Relaxed structures: Ru2Si

Films of Ru2Si with (001) faces were cut to different thicknesses. Each has the bulk's composition, and bare surfaces. The in-plane lattice was held at the bulk's, and all atoms relaxed.

The (001) surface of Ru2Si (Pnma), 3.7 Å film, relaxed in PBEsol (Quantum ESPRESSO):
6
Lattice="5.2324 0 0 0 3.9919 0 0 0 15.735" pbc="T T F"
Ru 1.001 2.994 6.602
Si 3.753 2.994 6.843
Ru 2.314 0.998 7.575
Ru 4.931 0.998 8.16
Si 1.137 2.994 8.892
Ru 3.617 2.994 9.133

The (001) surface of Ru2Si (Pnma), 7.4 Å film, relaxed in PBEsol (Quantum ESPRESSO):
12
Lattice="5.2324 0 0 0 3.9919 0 0 0 19.4265" pbc="T T F"
Ru 1.336 2.994 6.778
Si 4.058 2.994 6.902
Ru 2.578 0.998 7.6
Ru 5.083 0.998 8.016
Si 0.925 2.994 9.079
Ru 3.474 2.994 9.334
Ru 1.758 0.998 10.092
Si 4.308 0.998 10.347
Ru 0.149 2.994 11.41
Ru 2.654 2.994 11.826
Si 1.175 0.998 12.524
Ru 3.897 0.998 12.648

The (001) surface of Ru2Si (Pnma), 11.1 Å film, relaxed in PBEsol (Quantum ESPRESSO):
18
Lattice="5.2324 0 0 0 3.9919 0 0 0 23.1179" pbc="T T F"
Ru 1.268 2.994 6.763
Si 3.998 2.994 6.878
Ru 2.517 0.998 7.609
Ru 5.025 0.998 8.058
Si 0.862 2.994 9.055
Ru 3.373 2.994 9.231
Ru 1.659 0.998 10.114
Si 4.105 0.998 10.443
Ru 5.19 2.994 11.29
Ru 2.573 2.994 11.827
Si 1.489 0.998 12.674
Ru 4.276 0.998 13.004
Ru 0.757 2.994 13.887
Si 3.478 2.994 14.063
Ru 2.409 0.998 15.06
Ru 5.133 0.998 15.509
Si 1.382 2.994 16.24
Ru 3.884 2.994 16.355

The (001) surface of Ru2Si (Pnma), 14.8 Å film, relaxed in PBEsol (Quantum ESPRESSO):
24
Lattice="5.2324 0 0 0 3.9919 0 0 0 26.8093" pbc="T T F"
Ru 1.386 2.994 6.765
Si 4.116 2.994 6.885
Ru 2.635 0.998 7.61
Ru 5.146 0.998 8.05
Si 0.984 2.994 9.061
Ru 3.498 2.994 9.243
Ru 1.781 0.998 10.115
Si 4.236 0.998 10.411
Ru 0.087 2.994 11.312
Ru 2.704 2.994 11.85
Si 1.573 0.998 12.643
Ru 4.354 0.998 12.918
Ru 0.879 2.994 13.891
Si 3.659 2.994 14.166
Ru 2.528 0.998 14.959
Ru 5.146 0.998 15.497
Si 0.996 2.994 16.398
Ru 3.452 2.994 16.694
Ru 1.735 0.998 17.566
Si 4.248 0.998 17.748
Ru 0.086 2.994 18.759
Ru 2.598 2.994 19.2
Si 1.116 0.998 19.924
Ru 3.846 0.998 20.044
